Relaxed structures: GaBP2

A uniaxial stress strained GaBP2 along [001]. Positive strain is tensile. The atoms and the rest of the lattice relaxed, so that the only stress is the imposed one.

GaBP2 (P-4m2), relaxed in r2SCAN (VASP):
{"group": "P-4m2", "cell": {"a": 3.488, "c": 5.143}, "sites": [["B", "1a", 0, 0, 0], ["Ga", "1c", 0.5, 0.5, 0.5], ["P", "2g", 0, 0.5, 0.7893]]}

GaBP2 (P-4m2), relaxed in optPBE-vdW (VASP):
{"group": "P-4m2", "cell": {"a": 3.519, "c": 5.2}, "sites": [["B", "1a", 0, 0, 0], ["Ga", "1c", 0.5, 0.5, 0.5], ["P", "2g", 0, 0.5, 0.7903]]}

GaBP2 (P-4m2), -1% uniaxial strain along [001], relaxed in r2SCAN (VASP):
{"group": "P-4m2", "cell": {"a": 3.497, "c": 5.092}, "sites": [["B", "1a", 0, 0, 0], ["Ga", "1c", 0.5, 0.5, 0.5], ["P", "2g", 0, 0.5, 0.7891]]}

GaBP2 (P-4m2), -1% uniaxial strain along [001], relaxed in PBEsol (VASP):
{"group": "P-4m2", "cell": {"a": 3.482, "c": 5.08}, "sites": [["B", "1a", 0, 0, 0], ["Ga", "1c", 0.5, 0.5, 0.5], ["P", "2g", 0, 0.5, 0.7908]]}

GaBP2 (P-4m2), -1% uniaxial strain along [001], relaxed in WC (GPAW):
{"group": "P-4m2", "cell": {"a": 3.496, "c": 5.127}, "sites": [["B", "1a", 0, 0, 0], ["Ga", "1c", 0.5, 0.5, 0.5], ["P", "2g", 0, 0.5, 0.7935]]}

GaBP2 (P-4m2), -1% uniaxial strain along [001], relaxed in optPBE-vdW (VASP):
{"group": "P-4m2", "cell": {"a": 3.529, "c": 5.148}, "sites": [["B", "1a", 0, 0, 0], ["Ga", "1c", 0.5, 0.5, 0.5], ["P", "2g", 0, 0.5, 0.7901]]}

GaBP2 (P-4m2), -0.5% uniaxial strain along [001], relaxed in r2SCAN (VASP):
{"group": "P-4m2", "cell": {"a": 3.493, "c": 5.118}, "sites": [["B", "1a", 0, 0, 0], ["Ga", "1c", 0.5, 0.5, 0.5], ["P", "2g", 0, 0.5, 0.7892]]}

GaBP2 (P-4m2), -0.5% uniaxial strain along [001], relaxed in PBEsol (VASP):
{"group": "P-4m2", "cell": {"a": 3.477, "c": 5.106}, "sites": [["B", "1a", 0, 0, 0], ["Ga", "1c", 0.5, 0.5, 0.5], ["P", "2g", 0, 0.5, 0.7908]]}

GaBP2 (P-4m2), -0.5% uniaxial strain along [001], relaxed in WC (GPAW):
{"group": "P-4m2", "cell": {"a": 3.491, "c": 5.153}, "sites": [["B", "1a", 0, 0, 0], ["Ga", "1c", 0.5, 0.5, 0.5], ["P", "2g", 0, 0.5, 0.7935]]}

GaBP2 (P-4m2), -0.5% uniaxial strain along [001], relaxed in optPBE-vdW (VASP):
{"group": "P-4m2", "cell": {"a": 3.524, "c": 5.174}, "sites": [["B", "1a", 0, 0, 0], ["Ga", "1c", 0.5, 0.5, 0.5], ["P", "2g", 0, 0.5, 0.7902]]}

GaBP2 (P-4m2), +0.5% uniaxial strain along [001], relaxed in r2SCAN (VASP):
{"group": "P-4m2", "cell": {"a": 3.484, "c": 5.169}, "sites": [["B", "1a", 0, 0, 0], ["Ga", "1c", 0.5, 0.5, 0.5], ["P", "2g", 0, 0.5, 0.7893]]}

GaBP2 (P-4m2), +0.5% uniaxial strain along [001], relaxed in PBEsol (VASP):
{"group": "P-4m2", "cell": {"a": 3.468, "c": 5.157}, "sites": [["B", "1a", 0, 0, 0], ["Ga", "1c", 0.5, 0.5, 0.5], ["P", "2g", 0, 0.5, 0.7909]]}

GaBP2 (P-4m2), +0.5% uniaxial strain along [001], relaxed in WC (GPAW):
{"group": "P-4m2", "cell": {"a": 3.481, "c": 5.205}, "sites": [["B", "1a", 0, 0, 0], ["Ga", "1c", 0.5, 0.5, 0.5], ["P", "2g", 0, 0.5, 0.7935]]}

GaBP2 (P-4m2), +0.5% uniaxial strain along [001], relaxed in optPBE-vdW (VASP):
{"group": "P-4m2", "cell": {"a": 3.515, "c": 5.226}, "sites": [["B", "1a", 0, 0, 0], ["Ga", "1c", 0.5, 0.5, 0.5], ["P", "2g", 0, 0.5, 0.7903]]}

GaBP2 (P-4m2), +1% uniaxial strain along [001], relaxed in r2SCAN (VASP):
{"group": "P-4m2", "cell": {"a": 3.48, "c": 5.195}, "sites": [["B", "1a", 0, 0, 0], ["Ga", "1c", 0.5, 0.5, 0.5], ["P", "2g", 0, 0.5, 0.7894]]}

GaBP2 (P-4m2), +1% uniaxial strain along [001], relaxed in PBEsol (VASP):
{"group": "P-4m2", "cell": {"a": 3.463, "c": 5.183}, "sites": [["B", "1a", 0, 0, 0], ["Ga", "1c", 0.5, 0.5, 0.5], ["P", "2g", 0, 0.5, 0.791]]}

GaBP2 (P-4m2), +1% uniaxial strain along [001], relaxed in WC (GPAW):
{"group": "P-4m2", "cell": {"a": 3.477, "c": 5.231}, "sites": [["B", "1a", 0, 0, 0], ["Ga", "1c", 0.5, 0.5, 0.5], ["P", "2g", 0, 0.5, 0.7936]]}

GaBP2 (P-4m2), +1% uniaxial strain along [001], relaxed in optPBE-vdW (VASP):
{"group": "P-4m2", "cell": {"a": 3.511, "c": 5.252}, "sites": [["B", "1a", 0, 0, 0], ["Ga", "1c", 0.5, 0.5, 0.5], ["P", "2g", 0, 0.5, 0.7904]]}

GaBP2 (P-4m2), +1% uniaxial strain along [001], other dimensions held, relaxed in r2SCAN (VASP):
{"group": "P-4m2", "cell": {"a": 3.488, "c": 5.195}, "sites": [["B", "1a", 0, 0, 0], ["Ga", "1c", 0.5, 0.5, 0.5], ["P", "2g", 0, 0.5, 0.7893]]}

GaBP2 (P-4m2), +1% uniaxial strain along [001], other dimensions held, relaxed in PBEsol (VASP):
{"group": "P-4m2", "cell": {"a": 3.472, "c": 5.183}, "sites": [["B", "1a", 0, 0, 0], ["Ga", "1c", 0.5, 0.5, 0.5], ["P", "2g", 0, 0.5, 0.7909]]}

GaBP2 (P-4m2), +1% uniaxial strain along [001], other dimensions held, relaxed in WC (GPAW):
{"group": "P-4m2", "cell": {"a": 3.486, "c": 5.231}, "sites": [["B", "1a", 0, 0, 0], ["Ga", "1c", 0.5, 0.5, 0.5], ["P", "2g", 0, 0.5, 0.7934]]}

GaBP2 (P-4m2), +1% uniaxial strain along [001], other dimensions held, relaxed in optPBE-vdW (VASP):
{"group": "P-4m2", "cell": {"a": 3.52, "c": 5.252}, "sites": [["B", "1a", 0, 0, 0], ["Ga", "1c", 0.5, 0.5, 0.5], ["P", "2g", 0, 0.5, 0.7903]]}
